Relaxed structures: FeCo2Al8

One point defect at a time was put into FeCo2Al8: Al vacancy (11-fold site); Co vacancy. The perfect cell has 33 atoms. Its lattice was held, and the atoms relaxed.

FeCo2Al8 (Immm), spin-polarized, not the ground state, relaxed in r2SCAN (VASP):
{"group": "Immm", "cell": {"a": 3.936, "b": 7.058, "c": 10.694}, "sites": [["Al", "4h", 0, 0.1813, 0.5], ["Al", "4j", 0, 0.5, 0.3602], ["Al", "8l", 0, 0.282, 0.1613], ["Co", "4i", 0, 0, 0.2994], ["Fe", "2a", 0, 0, 0]]}

A neutral Al vacancy (11-fold site) in FeCo2Al8 (Immm), 33-atom cell, spin-polarized, not the ground state, relaxed in r2SCAN (VASP):
{"group": "Imm2", "cell": {"a": 10.694, "b": 11.809, "c": 7.058}, "sites": [["Al", "2b", 0, 0.5, 0.5055], ["Al", "4c", 0.1205, 0.5, 0.0057], ["Al", "4c", 0.1687, 0, 0.7159], ["Al", "4c", 0.1688, 0, 0.2954], ["Al", "4d", 0, 0.163, 0.3215], ["Al", "4d", 0, 0.1631, 0.6896], ["Al", "8e", 0.1489, 0.339, 0.7219], ["Al", "8e", 0.1489, 0.339, 0.2893], ["Al", "8e", 0.1522, 0.1662, 0.0056], ["Co", "4c", 0.2123, 0.5, 0.5056], ["Co", "8e", 0.2036, 0.1657, 0.5056], ["Fe", "2a", 0, 0, 0.0059], ["Fe", "4d", 0, 0.3164, 0.0056]]}

A neutral Al vacancy (11-fold site) in FeCo2Al8 (Immm), 33-atom cell, spin-polarized, not the ground state, relaxed in PBEsol (VASP):
{"group": "Imm2", "cell": {"a": 10.592, "b": 11.847, "c": 7.088}, "sites": [["Al", "2b", 0, 0.5, 0.5057], ["Al", "4c", 0.1219, 0.5, 0.0057], ["Al", "4c", 0.1644, 0, 0.7161], ["Al", "4c", 0.1645, 0, 0.2953], ["Al", "4d", 0, 0.1664, 0.3229], ["Al", "4d", 0, 0.1666, 0.6877], ["Al", "8e", 0.144, 0.166, 0.0055], ["Al", "8e", 0.151, 0.3405, 0.2892], ["Al", "8e", 0.1511, 0.3406, 0.7221], ["Co", "4c", 0.2172, 0.5, 0.5056], ["Co", "8e", 0.2049, 0.1661, 0.5057], ["Fe", "2a", 0, 0, 0.0064], ["Fe", "4d", 0, 0.3218, 0.0057]]}

A neutral Co vacancy in FeCo2Al8 (Immm), 33-atom cell, spin-polarized, not the ground state, relaxed in r2SCAN (VASP):
{"group": "Imm2", "cell": {"a": 7.058, "b": 11.809, "c": 10.694}, "sites": [["Al", "2b", 0, 0.5, 0.1419], ["Al", "2b", 0, 0.5, 0.8561], ["Al", "4c", 0.1854, 0, 0.4999], ["Al", "4c", 0.2172, 0.5, 0.3389], ["Al", "4c", 0.2238, 0.5, 0.6602], ["Al", "4d", 0, 0.1657, 0.8612], ["Al", "4d", 0, 0.1701, 0.1365], ["Al", "8e", 0.1814, 0.3342, 0.5002], ["Al", "8e", 0.2161, 0.1665, 0.6612], ["Al", "8e", 0.2229, 0.1681, 0.3402], ["Co", "2a", 0, 0, 0.7009], ["Co", "4d", 0, 0.3274, 0.3], ["Co", "4d", 0, 0.3347, 0.6999], ["Fe", "2a", 0, 0, 0.0027], ["Fe", "4d", 0, 0.3346, 0.0005]]}

A neutral Co vacancy in FeCo2Al8 (Immm), 33-atom cell, spin-polarized, not the ground state, relaxed in PBEsol (VASP) (doubtful):
{"group": "Imm2", "cell": {"a": 7.088, "b": 11.847, "c": 10.592}, "sites": [["Al", "2b", 0, 0.5, 0.138], ["Al", "2b", 0, 0.5, 0.859], ["Al", "4c", 0.1826, 0, 0.4985], ["Al", "4c", 0.2187, 0.5, 0.3366], ["Al", "4c", 0.2305, 0.5, 0.6648], ["Al", "4d", 0, 0.1655, 0.8617], ["Al", "4d", 0, 0.1698, 0.1358], ["Al", "8e", 0.1802, 0.3371, 0.5008], ["Al", "8e", 0.2158, 0.167, 0.6588], ["Al", "8e", 0.222, 0.1696, 0.3421], ["Co", "2a", 0, 0, 0.6999], ["Co", "4d", 0, 0.3288, 0.2986], ["Co", "4d", 0, 0.3348, 0.7015], ["Fe", "2a", 0, 0, 0.0015], ["Fe", "4d", 0, 0.3338, 0.0007]]}
